Relaxed structures: TaNbCN

In TaNbCN, one C atom in 9 was replaced by B, P or Se. All runs used one cell of 36 atoms, in which the atoms and the lattice relaxed.

TaNbCN (P3m1), relaxed in PBEsol (VASP):
{"group": "P3m1", "cell": {"a": 3.01, "c": 5.445}, "sites": [["C", "1a", 0, 0, 0.4994], ["N", "1a", 0, 0, 0.001], ["Nb", "1b", "1/3", "2/3", 0.7448], ["Ta", "1c", "2/3", "1/3", 0.2549]]}

B substituting for C in TaNbCN (P3m1), 1 in 9, relaxed in PBEsol (VASP):
{"group": "R3m", "cell": {"a": 9.06, "c": 16.315}, "sites": [["B", "3a", 0, 0, 0.8329], ["C", "3a", 0, 0, 0.1668], ["C", "3a", 0, 0, 0.5004], ["C", "18c", 0.0014, 0.3334, 0.1669], ["N", "3a", 0, 0, 0.333], ["N", "3a", 0, 0, 0.6666], ["N", "3a", 0, 0, 0.9996], ["N", "18c", 0.0023, 0.3354, 0.9996], ["Nb", "9b", 0.1075, 0.5537, 0.4188], ["Nb", "9b", 0.1108, 0.2217, 0.4187], ["Nb", "9b", 0.111, 0.222, 0.085], ["Ta", "9b", 0.2206, 0.4412, 0.5815], ["Ta", "9b", 0.2218, 0.1109, 0.2481], ["Ta", "9b", 0.2218, 0.1109, 0.5819]]}

P substituting for C in TaNbCN (P3m1), 1 in 9, relaxed in PBEsol (VASP):
{"group": "R3m", "cell": {"a": 9.096, "c": 16.499}, "sites": [["C", "3a", 0, 0, 0.1671], ["C", "3a", 0, 0, 0.4999], ["C", "18c", 0.0001, 0.3342, 0.8337], ["N", "3a", 0, 0, 0.0013], ["N", "3a", 0, 0, 0.3328], ["N", "3a", 0, 0, 0.6645], ["N", "18c", 0.0048, 0.3379, 0.9997], ["Nb", "9b", 0.0973, 0.5487, 0.4135], ["Nb", "9b", 0.111, 0.2219, 0.4188], ["Nb", "9b", 0.111, 0.222, 0.0856], ["P", "3a", 0, 0, 0.8327], ["Ta", "9b", 0.2155, 0.431, 0.5867], ["Ta", "9b", 0.2213, 0.1106, 0.5812], ["Ta", "9b", 0.2216, 0.1108, 0.2478]]}

Se substituting for C in TaNbCN (P3m1), 1 in 9, relaxed in PBEsol (VASP):
{"group": "R3m", "cell": {"a": 9.11, "c": 16.593}, "sites": [["C", "3a", 0, 0, 0.1672], ["C", "3a", 0, 0, 0.4997], ["C", "18c", 0.0002, 0.333, 0.8338], ["N", "3a", 0, 0, 0.0013], ["N", "3a", 0, 0, 0.3327], ["N", "3a", 0, 0, 0.6644], ["N", "18c", 0.0065, 0.3396, 0.9997], ["Nb", "9b", 0.0924, 0.5462, 0.4108], ["Nb", "9b", 0.1109, 0.2218, 0.0859], ["Nb", "9b", 0.1111, 0.5555, 0.0859], ["Se", "3a", 0, 0, 0.8329], ["Ta", "9b", 0.2129, 0.4258, 0.5894], ["Ta", "9b", 0.2209, 0.1105, 0.5809], ["Ta", "9b", 0.2218, 0.1109, 0.2474]]}
